Relaxed structures: Cd3Be3SSe5

Biaxial strain was applied to Cd3Be3SSe5 in the (0001) plane. Positive strain is tensile. Indices refer to the conventional cell of the ordered crystal (P3m1). The atoms and the rest of the lattice relaxed, so that the only stress is the imposed one.

Cd3Be3SSe5 (P3m1), -1.5% biaxial strain in the (0001) plane, relaxed in PBE:
{"group": "P3m1", "cell": {"a": 3.89, "c": 20.231}, "sites": [["Be", "1b", "1/3", "2/3", 0.3278], ["Be", "1b", "1/3", "2/3", 0.6511], ["Be", "1c", "2/3", "1/3", 0.1827], ["Cd", "1b", "1/3", "2/3", 0.0094], ["Cd", "1c", "2/3", "1/3", 0.4929], ["Cd", "1c", "2/3", "1/3", 0.8158], ["S", "1b", "1/3", "2/3", 0.5484], ["Se", "1b", "1/3", "2/3", 0.2175], ["Se", "1b", "1/3", "2/3", 0.8806], ["Se", "1c", "2/3", "1/3", 0.0736], ["Se", "1c", "2/3", "1/3", 0.3626], ["Se", "1c", "2/3", "1/3", 0.6859]]}

Cd3Be3SSe5 (P3m1), -3% biaxial strain in the (0001) plane, relaxed in PBE:
{"group": "P3m1", "cell": {"a": 3.83, "c": 20.389}, "sites": [["Be", "1b", "1/3", "2/3", 0.3275], ["Be", "1b", "1/3", "2/3", 0.6509], ["Be", "1c", "2/3", "1/3", 0.1829], ["Cd", "1b", "1/3", "2/3", 0.0087], ["Cd", "1c", "2/3", "1/3", 0.4917], ["Cd", "1c", "2/3", "1/3", 0.8147], ["S", "1b", "1/3", "2/3", 0.549], ["Se", "1b", "1/3", "2/3", 0.218], ["Se", "1b", "1/3", "2/3", 0.8812], ["Se", "1c", "2/3", "1/3", 0.0747], ["Se", "1c", "2/3", "1/3", 0.3627], ["Se", "1c", "2/3", "1/3", 0.6861]]}

Cd3Be3SSe5 (P3m1), -4.5% biaxial strain in the (0001) plane, relaxed in PBE:
{"group": "P3m1", "cell": {"a": 3.771, "c": 20.548}, "sites": [["Be", "1b", "1/3", "2/3", 0.3272], ["Be", "1b", "1/3", "2/3", 0.6506], ["Be", "1c", "2/3", "1/3", 0.1829], ["Cd", "1b", "1/3", "2/3", 0.0081], ["Cd", "1c", "2/3", "1/3", 0.4906], ["Cd", "1c", "2/3", "1/3", 0.8137], ["S", "1b", "1/3", "2/3", 0.5497], ["Se", "1b", "1/3", "2/3", 0.2186], ["Se", "1b", "1/3", "2/3", 0.8819], ["Se", "1c", "2/3", "1/3", 0.0758], ["Se", "1c", "2/3", "1/3", 0.3629], ["Se", "1c", "2/3", "1/3", 0.6863]]}

Cd3Be3SSe5 (P3m1), -4.5% biaxial strain in the (0001) plane, other dimensions held, relaxed in PBE:
{"group": "P3m1", "cell": {"a": 3.771, "c": 20.074}, "sites": [["Be", "1b", "1/3", "2/3", 0.3278], ["Be", "1b", "1/3", "2/3", 0.6512], ["Be", "1c", "2/3", "1/3", 0.1837], ["Cd", "1b", "1/3", "2/3", 0.0084], ["Cd", "1c", "2/3", "1/3", 0.4908], ["Cd", "1c", "2/3", "1/3", 0.8138], ["S", "1b", "1/3", "2/3", 0.5493], ["Se", "1b", "1/3", "2/3", 0.2182], ["Se", "1b", "1/3", "2/3", 0.8815], ["Se", "1c", "2/3", "1/3", 0.0756], ["Se", "1c", "2/3", "1/3", 0.3623], ["Se", "1c", "2/3", "1/3", 0.6857]]}
